Computed properties of ZnC4H4Se2S2 (C2)

This crystal was modelled from ZnC4H4O4 (C2) by replacing O by S, then replacing 50% of the S by Se in an ordered pattern.

Our DFT code relaxed the cell in r2SCAN, with our DFT code's soft PAW datasets, plane waves to 500 eV, Gaussian smearing of 0.02 eV. That geometry also served for the hybrid HSE06 (VASP). A copy was also relaxed with PBEsol (our DFT code).

Computing times, on virtual CPUs of a shared Intel Xeon server
Method | k-points | One run
r2SCAN (our DFT code) | 5×5×4 | 2.6 min on 2 CPUs
PBEsol (our DFT code) | 5×5×4 | 2.6 min on 1 CPU
r2SCAN+D3(BJ) (our DFT code) | 5×5×4 | 2.8 min on 1 CPU
MGGAC (VASP) | 5×5×4 | not given
HSE06 (VASP) | 3×3×2 | not given
DD-PBE0 (our DFT code) | 3×3×2 | 3.7 min on 1 CPU
One run is the wall time to compute the 13-atom cell from scratch, at fixed geometry with those k-points, plus any analysis of its bands, orbitals and charges, which differs between methods. One run of DD-PBE0 (our DFT code) leaves out the run for its permittivity.

The formation energy's elemental references include diamond-cubic C and the S8 molecule.

Property | r2SCAN | HSE06 | PBEsol
Band gap (eV) | 2.31 | 2.98 | 1.98
Formation energy (eV/atom) | −0.040 | n/a | 0.012
Volume per atom (Å³) | 17.81 | n/a | 17.30
Mean static permittivity | 4.8 | n/a | 5.1
Bulk modulus (GPa) | n/a | n/a | 17
Long-wavelength refractive index | 1.95 | n/a | 2.05

In r2SCAN the valence edge is mainly Se p and S p; the conduction edge is mainly C p and S p. The hybrid DD-PBE0 in our DFT code disagrees on the band gap, giving 3.77 eV.

At 0 K, r2SCAN finds no imaginary vibration at the zone centre.

The crystal is monoclinic (C2). Its primitive cell in POSCAR format:
ZnC4H4Se2S2
1.0
4.6494 -3.7154 -0.533
4.6494 3.7154 -0.533
-3.2959 0 7.0786
H C Se S Zn
4 4 2 2 1
Direct
0.7078 0.4803 0.673
0.5197 0.2922 0.327
0.6602 0.715 0.5804
0.285 0.3398 0.4196
0.5643 0.5987 0.6015
0.4013 0.4357 0.3985
0.4503 0.7614 0.7552
0.2386 0.5497 0.2448
0.2964 0.8646 0.2957
0.1354 0.7036 0.7043
0.0252 0.3865 0.036
0.6135 0.9748 0.964
0.0312 0.9688 0